Computed properties of Sr2HfNbO6 (P4/m)

This crystal was derived from Sr2HfTiO6 (P4/m; itself made from SrHfO3 by substitution) by replacing Ti by Nb.

VASP relaxed the cell in PBEsol, with PBE PAW potentials (O, Sr_sv, Nb_sv, Hf_pv), a 520 eV cutoff, Gaussian smearing of 0.1 eV. A copy was also relaxed with the machine-learned potential MACE-MPA-0.

Computing times, on virtual CPUs of a shared server
Method | k-points | One run
PBEsol (VASP) | 6×6×8 | 3.3 min on 1 CPU
r2SCAN (VASP) | 6×6×8 | 9.7 min on 1 CPU
MACE-MPA-0 | n/a | under 1 s on 1 CPU
One run is the wall time to compute the 10-atom cell from scratch, at fixed geometry with those k-points, plus any analysis of its bands, orbitals and charges, which differs between methods.

A machine-learned potential finds that this structure, once disturbed, distorts and gains at least 8 meV per atom. The density of states is a broadened average over interpolated bands, and can be 20% or more from the value at the Fermi level itself.

The crystal is tetragonal (P4/m). Its primitive cell in JSON:
{"lattice_angstrom": [[0.0, 5.6706, 0.0], [0.0, 0.0, 5.6706], [4.0942, 0.0, 0.0]], "species": ["O", "O", "O", "O", "O", "O", "Nb", "Sr", "Sr", "Hf"], "fractional": [[0.7055, 0.1999, 0.5], [0.8001, 0.7055, 0.5], [0.0, 0.0, 0.0], [0.5, 0.5, 0.0], [0.1999, 0.2945, 0.5], [0.2945, 0.8001, 0.5], [0.0, 0.0, 0.5], [0.0, 0.5, 0.0], [0.5, 0.0, 0.0], [0.5, 0.5, 0.5]]}

Method | Formation energy (eV/atom) | Volume per atom (Å³) | Bulk modulus (GPa) | Density of states at E_F (states/eV per atom)
PBEsol | −3.208 | 13.16 | n/a | 0.26
MACE-MPA-0 | −3.207 | 13.77 | 151 | n/a

It has no band gap in PBEsol, and the states at the Fermi level are mainly Nb d.

At 0 K, MACE-MPA-0 finds it unstable, with imaginary vibration in a supercell of 80 atoms (down to 92i cm⁻¹).